Crystal record: BaAg2SnS2Te2 (C2)

BaAg2SnS2Te2 was built from BaAg2SiS2Te2 (C2) by replacing Si by Sn.

Structure relaxed by HSE06 in our DFT code. Relaxed separately: r2SCAN (our DFT code), r2SCAN+SOC (our DFT code) and the hybrid HISS+SOC (our DFT code).

Computing times, on virtual CPUs of a shared AMD EPYC server
Method | k-points | One run
HSE06 (our DFT code) | 5×5×5 | 2 min on 4 CPUs
HSE06 (VASP) | 3×3×3 | not given
r2SCAN (our DFT code) | 5×5×5 | 3.3 min on 1 CPU
SCAN+rVV10 (VASP) | 5×5×5 | not given
r2SCAN+SOC (our DFT code) | 5×5×5 | 3 min on 2 CPUs
HISS+SOC (our DFT code) | 3×3×3 | 2.6 min on 8 CPUs
One run is the wall time to compute the 8-atom cell from scratch, at fixed geometry with those k-points, plus any analysis of its bands, orbitals and charges, which differs between methods. Semilocal runs correct the energies, forces and stresses of HSE06 (VASP) and HISS+SOC (our DFT code) for a coarse k-mesh, and a single run's time leaves them out.

The formation energy's elemental references include the S8 molecule. HISS is a doubly range-separated hybrid on PBE, with exact exchange only at middle range.

Property | HSE06 | r2SCAN | r2SCAN+SOC | HISS+SOC
Band gap (eV) | 1.49 | 0.86 | 0.85 | 1.83
Formation energy (eV/atom) | −0.757 | −0.772 | −0.767 | n/a
Volume per atom (Å³) | 30.53 | 30.06 | 30.06 | 30.07
Harmonic-mean electron mass (m_e) | n/a | 0.512 | 0.518 | 0.449
Harmonic-mean hole mass (m_e) | n/a | 0.52 | 0.52 | 0.46

In HSE06 the gap is direct. PBEsol in our DFT code disagrees on the harmonic-mean electron mass, giving 0.797 m_e. Local-orbital PBEsol+D3 in the program SIESTA disagrees on the volume per atom, giving 26.15 Å³.

At 0 K, PBEsol in our DFT code finds it unstable, with imaginary vibration at the zone centre (down to 42i cm⁻¹).

The crystal is monoclinic (C2). Its primitive cell in fractional coordinates:
a, b, c = 6.694, 6.694, 7.278 Å; α, β, γ = 119.87°, 119.87°, 79.59°
Sn 0.8609 0.1391 0.5
S 0.1902 0.1521 0.4567
S 0.8479 0.8098 0.5433
Ag 0.0054 0.9946 0
Ag 0.6425 0.3575 0
Te 0.8787 0.531 0.9002
Te 0.469 0.1213 0.0998
Ba 0.3368 0.6632 0.5

Ba has 4 S at 3.37 to 3.55 and 4 Te at 3.61 to 3.65 Å; Sn has 2 S at 2.40 and 2 Te at 2.75 Å.